Relaxed structures: Sc4C2SbP

In Sc4C2SbP, every Sc atom was replaced by Y, Zr or Hf. Each began in the structure of Sc4C2SbP, and the atoms and the lattice relaxed within its symmetry.

Sc4C2SbP (P-6m2), relaxed in LDA (Quantum ESPRESSO):
{"group": "P-6m2", "cell": {"a": 3.337, "c": 13.221}, "sites": [["C", "2h", "1/3", "2/3", 0.2651], ["P", "1b", 0, 0, 0.5], ["Sb", "1e", "2/3", "1/3", 0], ["Sc", "2g", 0, 0, 0.1797], ["Sc", "2i", "2/3", "1/3", 0.3621]]}

Sc4C2SbP (P-6m2), relaxed in r2SCAN+rVV10 (our DFT code):
{"group": "P-6m2", "cell": {"a": 3.41, "c": 13.357}, "sites": [["C", "2h", "1/3", "2/3", 0.2656], ["P", "1b", 0, 0, 0.5], ["Sb", "1e", "2/3", "1/3", 0], ["Sc", "2g", 0, 0, 0.1817], ["Sc", "2i", "2/3", "1/3", 0.3643]]}

Sc4C2SbP (P-6m2), relaxed in r2SCAN-L (VASP):
{"group": "P-6m2", "cell": {"a": 3.417, "c": 13.349}, "sites": [["C", "2h", "1/3", "2/3", 0.2661], ["P", "1b", 0, 0, 0.5], ["Sb", "1e", "2/3", "1/3", 0], ["Sc", "2g", 0, 0, 0.1819], ["Sc", "2i", "2/3", "1/3", 0.3649]]}

Sc4C2SbP (P-6m2), relaxed in HISS (our DFT code):
{"group": "P-6m2", "cell": {"a": 3.408, "c": 13.392}, "sites": [["C", "2h", "1/3", "2/3", 0.2669], ["P", "1b", 0, 0, 0.5], ["Sb", "1e", "2/3", "1/3", 0], ["Sc", "2g", 0, 0, 0.1857], ["Sc", "2i", "2/3", "1/3", 0.3663]]}

Sc4C2SbP (P-6m2), relaxed in HSE06 (our DFT code):
{"group": "P-6m2", "cell": {"a": 3.408, "c": 13.412}, "sites": [["C", "2h", "1/3", "2/3", 0.2666], ["P", "1b", 0, 0, 0.5], ["Sb", "1e", "2/3", "1/3", 0], ["Sc", "2g", 0, 0, 0.1844], ["Sc", "2i", "2/3", "1/3", 0.3655]]}

Y4C2SbP (P-6m2), relaxed in PBEsol (our DFT code):
{"group": "P-6m2", "cell": {"a": 3.636, "c": 14.175}, "sites": [["C", "2h", "1/3", "2/3", 0.2642], ["P", "1b", 0, 0, 0.5], ["Sb", "1e", "2/3", "1/3", 0], ["Y", "2g", 0, 0, 0.1761], ["Y", "2i", "2/3", "1/3", 0.3658]]}

Y4C2SbP (P-6m2), relaxed in r2SCAN+rVV10 (our DFT code):
{"group": "P-6m2", "cell": {"a": 3.677, "c": 14.232}, "sites": [["C", "2h", "1/3", "2/3", 0.2639], ["P", "1b", 0, 0, 0.5], ["Sb", "1e", "2/3", "1/3", 0], ["Y", "2g", 0, 0, 0.1765], ["Y", "2i", "2/3", "1/3", 0.3663]]}

Y4C2SbP (P-6m2), relaxed in r2SCAN-L (VASP):
{"group": "P-6m2", "cell": {"a": 3.682, "c": 14.2}, "sites": [["C", "2h", "1/3", "2/3", 0.2643], ["P", "1b", 0, 0, 0.5], ["Sb", "1e", "2/3", "1/3", 0], ["Y", "2g", 0, 0, 0.1768], ["Y", "2i", "2/3", "1/3", 0.3668]]}

Y4C2SbP (P-6m2), relaxed in HISS (our DFT code):
{"group": "P-6m2", "cell": {"a": 3.671, "c": 14.321}, "sites": [["C", "2h", "1/3", "2/3", 0.2649], ["P", "1b", 0, 0, 0.5], ["Sb", "1e", "2/3", "1/3", 0], ["Y", "2g", 0, 0, 0.1807], ["Y", "2i", "2/3", "1/3", 0.3675]]}

Y4C2SbP (P-6m2), relaxed in HSE06 (our DFT code):
{"group": "P-6m2", "cell": {"a": 3.671, "c": 14.317}, "sites": [["C", "2h", "1/3", "2/3", 0.2647], ["P", "1b", 0, 0, 0.5], ["Sb", "1e", "2/3", "1/3", 0], ["Y", "2g", 0, 0, 0.1794], ["Y", "2i", "2/3", "1/3", 0.367]]}

Zr4C2SbP (P-6m2), relaxed in PBEsol (our DFT code):
{"group": "P-6m2", "cell": {"a": 3.399, "c": 13.11}, "sites": [["C", "2h", "1/3", "2/3", 0.2669], ["P", "1b", 0, 0, 0.5], ["Sb", "1e", "2/3", "1/3", 0], ["Zr", "2g", 0, 0, 0.174], ["Zr", "2i", "2/3", "1/3", 0.3646]]}

Zr4C2SbP (P-6m2), relaxed in r2SCAN+rVV10 (our DFT code):
{"group": "P-6m2", "cell": {"a": 3.44, "c": 13.099}, "sites": [["C", "2h", "1/3", "2/3", 0.2666], ["P", "1b", 0, 0, 0.5], ["Sb", "1e", "2/3", "1/3", 0], ["Zr", "2g", 0, 0, 0.1734], ["Zr", "2i", "2/3", "1/3", 0.3646]]}

Zr4C2SbP (P-6m2), relaxed in r2SCAN-L (VASP):
{"group": "P-6m2", "cell": {"a": 3.453, "c": 13.107}, "sites": [["C", "2h", "1/3", "2/3", 0.2668], ["P", "1b", 0, 0, 0.5], ["Sb", "1e", "2/3", "1/3", 0], ["Zr", "2g", 0, 0, 0.1737], ["Zr", "2i", "2/3", "1/3", 0.3647]]}

Zr4C2SbP (P-6m2), relaxed in HISS (our DFT code):
{"group": "P-6m2", "cell": {"a": 3.427, "c": 13.044}, "sites": [["C", "2h", "1/3", "2/3", 0.267], ["P", "1b", 0, 0, 0.5], ["Sb", "1e", "2/3", "1/3", 0], ["Zr", "2g", 0, 0, 0.1741], ["Zr", "2i", "2/3", "1/3", 0.3648]]}

Zr4C2SbP (P-6m2), relaxed in HSE06 (our DFT code):
{"group": "P-6m2", "cell": {"a": 3.426, "c": 13.101}, "sites": [["C", "2h", "1/3", "2/3", 0.267], ["P", "1b", 0, 0, 0.5], ["Sb", "1e", "2/3", "1/3", 0], ["Zr", "2g", 0, 0, 0.1744], ["Zr", "2i", "2/3", "1/3", 0.3648]]}

Hf4C2SbP (P-6m2), relaxed in PBEsol (our DFT code):
{"group": "P-6m2", "cell": {"a": 3.366, "c": 12.905}, "sites": [["C", "2h", "1/3", "2/3", 0.267], ["Hf", "2g", 0, 0, 0.1746], ["Hf", "2i", "2/3", "1/3", 0.3643], ["P", "1b", 0, 0, 0.5], ["Sb", "1e", "2/3", "1/3", 0]]}

Hf4C2SbP (P-6m2), relaxed in LDA (Quantum ESPRESSO):
{"group": "P-6m2", "cell": {"a": 3.346, "c": 12.816}, "sites": [["C", "2h", "1/3", "2/3", 0.2667], ["Hf", "2g", 0, 0, 0.1745], ["Hf", "2i", "2/3", "1/3", 0.364], ["P", "1b", 0, 0, 0.5], ["Sb", "1e", "2/3", "1/3", 0]]}

Hf4C2SbP (P-6m2), relaxed in r2SCAN+rVV10 (our DFT code):
{"group": "P-6m2", "cell": {"a": 3.397, "c": 12.875}, "sites": [["C", "2h", "1/3", "2/3", 0.2668], ["Hf", "2g", 0, 0, 0.174], ["Hf", "2i", "2/3", "1/3", 0.3643], ["P", "1b", 0, 0, 0.5], ["Sb", "1e", "2/3", "1/3", 0]]}

Hf4C2SbP (P-6m2), relaxed in r2SCAN-L (VASP):
{"group": "P-6m2", "cell": {"a": 3.412, "c": 12.876}, "sites": [["C", "2h", "1/3", "2/3", 0.2669], ["Hf", "2g", 0, 0, 0.1743], ["Hf", "2i", "2/3", "1/3", 0.3643], ["P", "1b", 0, 0, 0.5], ["Sb", "1e", "2/3", "1/3", 0]]}

Hf4C2SbP (P-6m2), relaxed in HISS (our DFT code):
{"group": "P-6m2", "cell": {"a": 3.397, "c": 12.865}, "sites": [["C", "2h", "1/3", "2/3", 0.2669], ["Hf", "2g", 0, 0, 0.1743], ["Hf", "2i", "2/3", "1/3", 0.3646], ["P", "1b", 0, 0, 0.5], ["Sb", "1e", "2/3", "1/3", 0]]}

Hf4C2SbP (P-6m2), relaxed in HSE06 (our DFT code):
{"group": "P-6m2", "cell": {"a": 3.4, "c": 12.934}, "sites": [["C", "2h", "1/3", "2/3", 0.2671], ["Hf", "2g", 0, 0, 0.1748], ["Hf", "2i", "2/3", "1/3", 0.3646], ["P", "1b", 0, 0, 0.5], ["Sb", "1e", "2/3", "1/3", 0]]}

Y4C2SbP (P-6m2), held on the lattice of Sc4C2SbP, relaxed in r2SCAN (our DFT code):
{"group": "P-6m2", "cell": {"a": 3.419, "c": 13.396}, "sites": [["C", "2h", "1/3", "2/3", 0.2613], ["P", "1b", 0, 0, 0.5], ["Sb", "1e", "2/3", "1/3", 0], ["Y", "2g", 0, 0, 0.1688], ["Y", "2i", "2/3", "1/3", 0.364]]}

Y4C2SbP (P-6m2), held on the lattice of Sc4C2SbP, relaxed in PBEsol (our DFT code):
{"group": "P-6m2", "cell": {"a": 3.369, "c": 13.339}, "sites": [["C", "2h", "1/3", "2/3", 0.2615], ["P", "1b", 0, 0, 0.5], ["Sb", "1e", "2/3", "1/3", 0], ["Y", "2g", 0, 0, 0.1684], ["Y", "2i", "2/3", "1/3", 0.3637]]}

Y4C2SbP (P-6m2), held on the lattice of Sc4C2SbP, relaxed in r2SCAN+rVV10 (our DFT code):
{"group": "P-6m2", "cell": {"a": 3.41, "c": 13.357}, "sites": [["C", "2h", "1/3", "2/3", 0.2612], ["P", "1b", 0, 0, 0.5], ["Sb", "1e", "2/3", "1/3", 0], ["Y", "2g", 0, 0, 0.1685], ["Y", "2i", "2/3", "1/3", 0.3639]]}

Y4C2SbP (P-6m2), held on the lattice of Sc4C2SbP, relaxed in r2SCAN-L (VASP):
{"group": "P-6m2", "cell": {"a": 3.417, "c": 13.346}, "sites": [["C", "2h", "1/3", "2/3", 0.2615], ["P", "1b", 0, 0, 0.5], ["Sb", "1e", "2/3", "1/3", 0], ["Y", "2g", 0, 0, 0.1687], ["Y", "2i", "2/3", "1/3", 0.3643]]}

Y4C2SbP (P-6m2), held on the lattice of Sc4C2SbP, relaxed in HISS (our DFT code):
{"group": "P-6m2", "cell": {"a": 3.408, "c": 13.397}, "sites": [["C", "2h", "1/3", "2/3", 0.2612], ["P", "1b", 0, 0, 0.5], ["Sb", "1e", "2/3", "1/3", 0], ["Y", "2g", 0, 0, 0.1698], ["Y", "2i", "2/3", "1/3", 0.3631]]}

Y4C2SbP (P-6m2), held on the lattice of Sc4C2SbP, relaxed in HSE06 (our DFT code):
{"group": "P-6m2", "cell": {"a": 3.408, "c": 13.411}, "sites": [["C", "2h", "1/3", "2/3", 0.2614], ["P", "1b", 0, 0, 0.5], ["Sb", "1e", "2/3", "1/3", 0], ["Y", "2g", 0, 0, 0.1693], ["Y", "2i", "2/3", "1/3", 0.3633]]}
